Tetragonal U2SbAsSe2 from first principles

U2SbAsSe2 was derived from USbSe (P4/nmm) by making a 1 + 1 superlattice of Sb and As (100) planes.

Method
Structure relaxed by PBEsol in a DFT program. Also run on that structure: the hybrid HSE06.

Computing times, on virtual CPUs of a shared AMD EPYC server
Method | k-points | One run
PBEsol | 10×10×5 | 3.9 min on 1 CPU
r2SCAN | 10×10×5 | 65 s on 4 CPUs
HSE06 | 10×10×5 | 6.1 min on 16 CPUs
One run is the wall time to compute the 6-atom cell from scratch, at fixed geometry with those k-points, plus any analysis of its bands, orbitals and charges, which differs between methods.

In compounds of U, Np and Pu the orbital moment opposes the spin and is usually the larger, so a spin moment doesn't compare with a measured moment. Several 5f metals to which DFT gives moments, such as δ-Pu and UAl2, really have no magnetic order. Spin-orbit coupling is left out of the properties listed below, though it is strong in a 5f shell. PBEsol: Without a Hubbard U, the 5f levels lie too near the Fermi level, and PBEsol's volumes for magnetic 5f compounds are typically 4 to 5% below the measured ones. HSE06: A partly filled 5f shell can settle in one of several states, which need not be the lowest, nor the same in every cell. HSE06 tends to make a metal's bands too wide and its moments too large, so a GGA is often nearer to measurement. Bulk U2SbAsSe2 (1 + 1 superlattice) was computed with parallel spins. At its relaxed geometry under PBEsol, the lower of two antiparallel starts ends about 100 meV per magnetic atom higher, and no other order was tried. The k-mesh alone can make changes of about 3% in the density of states, so its trend here is hardly resolved.

Structure
The crystal is tetragonal (P-4m2). Its primitive cell in extended XYZ format, in Å:
6
Lattice="-3.9984 0 0 0 0 -3.9984 0 -8.3255 0" pbc="T T T"
Se -1.999 -3.012 0
Se 0 -5.314 -1.999
As 0 0 0
Sb -1.999 0 -1.999
U -1.999 -5.915 0
U 0 -2.41 -1.999

Properties
Property | PBEsol | HSE06
Formation energy (eV/atom) | −0.820 | n/a
Spin moment per atom (μB) | 0.81 | 0.91
Volume per atom (Å³) | 22.18 | n/a

It has no band gap in PBEsol, and the states at the Fermi level are mainly U f. It has none in HSE06 either. r2SCAN in a DFT program disagrees on the formation energy, giving −1.282 eV/atom.

Stability
At 0 K, the machine-learned potential SevenNet-0 finds no imaginary vibration in a supercell of 24 atoms.